Relaxed structures: TaNbCSe2

A second layer was laid on a sheet of TaNbCSe2, in different stackings. The atoms and the in-plane lattice relaxed, and the threefold axis kept the layers from sliding.

A sheet of TaNbCSe2, relaxed in r2SCAN+D3(BJ) (VASP):
5
Lattice="3.3212 0 0 -1.6606 2.8763 0 0 0 18.9243" pbc="T T F"
Se 0 1.918 6.528
Ta 0 0 8.304
C 1.661 0.959 9.43
Nb 0 1.918 10.617
Se 0 0 12.399

A sheet of TaNbCSe2, relaxed in rev-vdW-DF2 (Quantum ESPRESSO):
5
Lattice="3.3149 0 0 -1.6574 2.8708 0 0 0 18.9243" pbc="T T F"
Se 0 1.914 6.506
Ta 0 0 8.302
C 1.657 0.957 9.432
Nb 0 1.914 10.617
Se 0 0 12.422

A sheet of TaNbCSe2, two layers, parallel, Se over Nb, relaxed in r2SCAN+D3(BJ) (VASP):
10
Lattice="3.3201 0 0 -1.6601 2.8753 0 0 0 27.8313" pbc="T T F"
Se 1.66 0.958 6.465
Ta 0 1.917 8.241
C 0 0 9.365
Nb 1.66 0.958 10.554
Se 0 1.917 12.333
Se 1.66 0.958 15.496
Ta 0 1.917 17.27
C 0 0 18.4
Nb 1.66 0.958 19.585
Se 0 1.917 21.366

A sheet of TaNbCSe2, two layers, parallel, Se over Nb, relaxed in rev-vdW-DF2 (Quantum ESPRESSO):
10
Lattice="3.3148 0 0 -1.6574 2.8707 0 0 0 27.8313" pbc="T T F"
Se 1.657 0.957 6.42
Ta 0 1.914 8.215
C 0 0 9.344
Nb 1.657 0.957 10.531
Se 0 1.914 12.337
Se 1.657 0.957 15.493
Ta 0 1.914 17.291
C 0 0 18.424
Nb 1.657 0.957 19.609
Se 0 1.914 21.412

A sheet of TaNbCSe2, two layers, parallel, Se over Se, relaxed in r2SCAN+D3(BJ) (VASP):
10
Lattice="3.32 0 0 -1.66 2.8752 0 0 0 28.5313" pbc="T T F"
Se 1.66 0.958 6.57
Ta 0 1.917 8.345
C 0 0 9.47
Nb 1.66 0.958 10.658
Se 0 1.917 12.438
Se 0 1.917 16.092
Ta 0 0 17.866
C 1.66 0.958 18.994
Nb 0 1.917 20.18
Se 0 0 21.962

A sheet of TaNbCSe2, two layers, parallel, Se over Se, relaxed in rev-vdW-DF2 (Quantum ESPRESSO):
10
Lattice="3.3147 0 0 -1.6574 2.8706 0 0 0 28.5313" pbc="T T F"
Se 1.657 0.957 6.51
Ta 0 1.914 8.305
C 0 0 9.435
Nb 1.657 0.957 10.621
Se 0 1.914 12.427
Se 0 1.914 16.104
Ta 0 0 17.901
C 1.657 0.957 19.033
Nb 0 1.914 20.218
Se 0 0 22.022

A sheet of TaNbCSe2, two layers, turned 180°, Se over C, relaxed in r2SCAN+D3(BJ) (VASP):
10
Lattice="3.3209 0 0 -1.6605 2.876 0 0 0 27.8313" pbc="T T F"
Se 1.66 0.959 6.482
Ta 0 1.917 8.258
C 0 0 9.381
Nb 1.66 0.959 10.57
Se 0 1.917 12.348
Se 0 0 15.482
Ta 0 1.917 17.255
C 1.66 0.959 18.384
Nb 0 0 19.567
Se 0 1.917 21.349

A sheet of TaNbCSe2, two layers, turned 180°, Se over C, relaxed in rev-vdW-DF2 (Quantum ESPRESSO):
10
Lattice="3.3157 0 0 -1.6579 2.8715 0 0 0 27.8313" pbc="T T F"
Se 1.658 0.957 6.425
Ta 0 1.914 8.22
C 0 0 9.349
Nb 1.658 0.957 10.536
Se 0 1.914 12.34
Se 0 0 15.49
Ta 0 1.914 17.287
C 1.658 0.957 18.42
Nb 0 0 19.603
Se 0 1.914 21.407

A sheet of TaNbCSe2, two layers, turned 180°, Se over Nb, relaxed in r2SCAN+D3(BJ) (VASP):
10
Lattice="3.3209 0 0 -1.6604 2.8759 0 0 0 27.8313" pbc="T T F"
Se 1.66 0.959 6.477
Ta 0 1.917 8.254
C 0 0 9.376
Nb 1.66 0.959 10.565
Se 0 1.917 12.343
Se 1.66 0.959 15.486
Ta 0 0 17.259
C 0 1.917 18.388
Nb 1.66 0.959 19.573
Se 0 0 21.354

A sheet of TaNbCSe2, two layers, turned 180°, Se over Nb, relaxed in rev-vdW-DF2 (Quantum ESPRESSO):
10
Lattice="3.3158 0 0 -1.6579 2.8716 0 0 0 27.8313" pbc="T T F"
Se 1.658 0.957 6.427
Ta 0 1.914 8.223
C 0 0 9.35
Nb 1.658 0.957 10.537
Se 0 1.914 12.342
Se 1.658 0.957 15.488
Ta 0 0 17.284
C 0 1.914 18.418
Nb 1.658 0.957 19.602
Se 0 0 21.405
